Relaxed structures: TaSe2

A uniaxial stress strained a sheet of TaSe2 in its plane, at right angles to a shortest lattice vector. Positive strain is tensile. The atoms and the rest of the lattice relaxed, so that the only stress is the imposed one.

A sheet of TaSe2, -2% uniaxial strain in its plane, at right angles to a shortest lattice vector, relaxed in PBEsol (VASP):
3
Lattice="0 3.4502 0 -2.9049 -1.7251 0 0 0 16.3651" pbc="T T F"
Se -1.933 0 6.506
Ta -0.976 1.725 8.183
Se -1.933 0 9.859

A sheet of TaSe2, -1% uniaxial strain in its plane, at right angles to a shortest lattice vector, relaxed in PBEsol (VASP):
3
Lattice="0 3.4359 0 -2.9345 -1.7179 0 0 0 16.3651" pbc="T T F"
Se -1.954 0 6.509
Ta -0.982 1.718 8.183
Se -1.954 0 9.856

A sheet of TaSe2, +1% uniaxial strain in its plane, at right angles to a shortest lattice vector, relaxed in PBEsol (VASP):
3
Lattice="0 3.4105 0 -2.9938 -1.7052 0 0 0 16.3651" pbc="T T F"
Se -1.998 0 6.517
Ta -0.994 1.705 8.183
Se -1.998 0 9.849

A sheet of TaSe2, +2% uniaxial strain in its plane, at right angles to a shortest lattice vector, relaxed in PBEsol (VASP):
3
Lattice="0 3.4002 0 -3.0234 -1.7001 0 0 0 16.3651" pbc="T T F"
Se -2.019 0 6.52
Ta -1.001 1.7 8.183
Se -2.019 0 9.845

A sheet of TaSe2, +2% uniaxial strain in its plane, at right angles to a shortest lattice vector, other dimensions held, relaxed in PBEsol (VASP):
3
Lattice="0 3.4227 0 -3.0234 -1.7113 0 0 0 16.3651" pbc="T T F"
Se -2.018 0 6.524
Ta -1.003 1.711 8.183
Se -2.018 0 9.841
